Relaxed structures: TiPtO4

The crystal structure of TiPtO4 was changed from Imm2 to P2/m, C2/m or Cmmm. The composition was held, and the atoms and the lattice relaxed within each structure's symmetry.

TiPtO4 (Imm2), relaxed in rev-vdW-DF2 (VASP):
{"group": "Imm2", "cell": {"a": 6.486, "b": 6.523, "c": 12.296}, "sites": [["O", "4c", 0.1912, 0.5, 0.7494], ["O", "4c", 0.1912, 0.5, 0.4998], ["O", "4c", 0.1925, 0.5, 0.2544], ["O", "4c", 0.1941, 0.5, 0.9958], ["O", "4d", 0, 0.1926, 0.1256], ["O", "4d", 0, 0.1956, 0.3809], ["O", "4d", 0, 0.1967, 0.8724], ["O", "4d", 0, 0.1972, 0.6197], ["Pt", "2a", 0, 0, 0.2539], ["Pt", "2a", 0, 0, 0.746], ["Pt", "2a", 0, 0, 0.9978], ["Pt", "2b", 0, 0.5, 0.1248], ["Ti", "2a", 0, 0, 0.5008], ["Ti", "2b", 0, 0.5, 0.3776], ["Ti", "2b", 0, 0.5, 0.6273], ["Ti", "2b", 0, 0.5, 0.8759]]}

TiPtO4 (Imm2), relaxed in r2SCAN+D3(BJ) (VASP):
{"group": "Imm2", "cell": {"a": 6.45, "b": 6.486, "c": 12.246}, "sites": [["O", "4c", 0.1911, 0.5, 0.5], ["O", "4c", 0.1911, 0.5, 0.7496], ["O", "4c", 0.1924, 0.5, 0.2541], ["O", "4c", 0.1943, 0.5, 0.9961], ["O", "4d", 0, 0.1925, 0.1256], ["O", "4d", 0, 0.1958, 0.3805], ["O", "4d", 0, 0.1966, 0.8725], ["O", "4d", 0, 0.197, 0.62], ["Pt", "2a", 0, 0, 0.2537], ["Pt", "2a", 0, 0, 0.7463], ["Pt", "2a", 0, 0, 0.998], ["Pt", "2b", 0, 0.5, 0.1247], ["Ti", "2a", 0, 0, 0.5007], ["Ti", "2b", 0, 0.5, 0.3771], ["Ti", "2b", 0, 0.5, 0.6268], ["Ti", "2b", 0, 0.5, 0.8758]]}

TiPtO4 (Imm2), relaxed in SCAN+rVV10 (VASP):
{"group": "Imm2", "cell": {"a": 6.433, "b": 6.467, "c": 12.226}, "sites": [["O", "4c", 0.1917, 0, 0.4999], ["O", "4c", 0.1917, 0, 0.7497], ["O", "4c", 0.1927, 0, 0.2538], ["O", "4c", 0.1939, 0, 0.9967], ["O", "4d", 0, 0.3032, 0.6206], ["O", "4d", 0, 0.3042, 0.8727], ["O", "4d", 0, 0.3047, 0.3799], ["O", "4d", 0, 0.3076, 0.1255], ["Pt", "2a", 0, 0, 0.1248], ["Pt", "2b", 0, 0.5, 0.2535], ["Pt", "2b", 0, 0.5, 0.7465], ["Pt", "2b", 0, 0.5, 0.998], ["Ti", "2a", 0, 0, 0.3768], ["Ti", "2a", 0, 0, 0.6265], ["Ti", "2a", 0, 0, 0.8755], ["Ti", "2b", 0, 0.5, 0.5009]]}

TiPtO4 (P2/m), relaxed in rev-vdW-DF2 (VASP):
{"group": "P2/m", "cell": {"a": 4.558, "b": 3.086, "c": 4.615, "beta": 90.47}, "sites": [["O", "2m", 0.3059, 0, 0.314], ["O", "2n", 0.2014, 0.5, 0.8073], ["Pt", "1a", 0, 0, 0], ["Ti", "1h", 0.5, 0.5, 0.5]]}

TiPtO4 (started in P2/m), relaxed in r2SCAN+D3(BJ) (VASP):
{"group": "Cmmm", "cell": {"a": 6.427, "b": 6.476, "c": 3.073}, "sites": [["O", "4g", 0.19, 0.5, 0], ["O", "4j", 0, 0.1969, 0.5], ["Pt", "2a", 0, 0, 0], ["Ti", "2c", 0, 0.5, 0.5]]}

TiPtO4 (P2/m), relaxed in SCAN+rVV10 (VASP):
{"group": "P2/m", "cell": {"a": 4.498, "b": 3.07, "c": 4.596, "beta": 90.41}, "sites": [["O", "2m", 0.3009, 0, 0.3178], ["O", "2n", 0.2054, 0.5, 0.813], ["Pt", "1a", 0, 0, 0], ["Ti", "1h", 0.5, 0.5, 0.5]]}

TiPtO4 (C2/m), unstable to distortion according to a learned potential, relaxed in r2SCAN+D3(BJ) (VASP):
{"group": "C2/m", "cell": {"a": 8.833, "b": 3.056, "c": 5.272, "beta": 101.17}, "sites": [["O", "4i", 0.1101, 0, 0.3769], ["O", "4i", 0.1117, 0.5, 0.8644], ["Pt", "2a", 0, 0, 0], ["Ti", "2d", 0, 0.5, 0.5]]}

TiPtO4 (C2/m), unstable to distortion according to a learned potential, relaxed in SCAN+rVV10 (VASP):
{"group": "C2/m", "cell": {"a": 8.779, "b": 3.052, "c": 5.268, "beta": 101.01}, "sites": [["O", "4i", 0.1102, 0, 0.3751], ["O", "4i", 0.1112, 0.5, 0.8643], ["Pt", "2a", 0, 0, 0], ["Ti", "2d", 0, 0.5, 0.5]]}

TiPtO4 (Cmmm), relaxed in r2SCAN+D3(BJ) (VASP):
{"group": "Cmmm", "cell": {"a": 6.427, "b": 6.476, "c": 3.073}, "sites": [["O", "4g", 0.19, 0.5, 0], ["O", "4j", 0, 0.1969, 0.5], ["Pt", "2a", 0, 0, 0], ["Ti", "2c", 0, 0.5, 0.5]]}

TiPtO4 (Cmmm), relaxed in SCAN+rVV10 (VASP):
{"group": "Cmmm", "cell": {"a": 6.408, "b": 6.455, "c": 3.071}, "sites": [["O", "4g", 0.1904, 0.5, 0], ["O", "4j", 0, 0.196, 0.5], ["Pt", "2a", 0, 0, 0], ["Ti", "2c", 0, 0.5, 0.5]]}
